Orthorhombic Ti2P2TeSe from first principles

This crystal was built from Zr2As2TeSe (Imm2) by replacing As by P, then replacing Zr by Ti.

Method
r2SCAN: meta-GGA DFT (our DFT code), gave the structure
HSE06: hybrid DFT (our DFT code), relaxed for itself
PBEsol: plane-wave DFT (our DFT code), relaxed for itself
PET-OMat-S: machine-learned potential, relaxed for itself

Computing times, on virtual CPUs of a shared AMD EPYC server
Method | k-points | One run
r2SCAN (our DFT code) | 10×10×10 | 2.2 min on 1 CPU
PBEsol (our DFT code) | 10×10×10 | 68 s on 1 CPU
MS2 (VASP) | 10×10×10 | not given
HISS+SOC (our DFT code) | 6×6×6 | 3.3 min on 8 CPUs
HSE06 (our DFT code) | 10×10×10 | 60 s on 12 CPUs
PET-OMat-S | n/a | under 1 s on 1 CPU
One run is the wall time to compute the 6-atom cell from scratch, at fixed geometry with those k-points, plus any analysis of its bands, orbitals and charges, which differs between methods.

The formation energy's elemental references include orthorhombic P. HSE06 tends to make a metal's bands too wide and its moments too large, so a GGA is often nearer to measurement. The density of states is a broadened average over interpolated bands, and can be 20% or more from the value at the Fermi level itself.

Structure
The crystal is orthorhombic (Imm2). Its primitive cell in fractional coordinates:
a, b, c = 3.441, 4.962, 6.945 Å; α, β, γ = 110.93°, 104.34°, 90°
P 0.3765 0.6149 0.753
P 0.3765 0.1381 0.753
Se 0.0908 0.5908 0.1816
Ti 0.9921 0.9921 0.9842
Ti 0.7587 0.7587 0.5174
Te 0.6666 0.1666 0.3333

Stability
At 0 K, r2SCAN finds no imaginary vibration at the zone centre.

Properties
Property | r2SCAN | HSE06 | PBEsol | PET-OMat-S
Formation energy (eV/atom) | −0.899 | −0.930 | −0.923 | −0.771
Volume per atom (Å³) | 17.80 | 17.32 | 17.14 | 17.92
Bulk modulus (GPa) | n/a | n/a | 117 | 93
Density of states at E_F (states/eV per atom) | 0.09 | 0.04 | 0.07 | n/a
Shear modulus (GPa) | n/a | n/a | 91 | 62
Debye temperature from elasticity (K) | n/a | n/a | 501 | 419
Highest phonon at Γ (cm⁻¹) | 345 | n/a | 363 | 327

It has no band gap in r2SCAN. It has none in HSE06 either.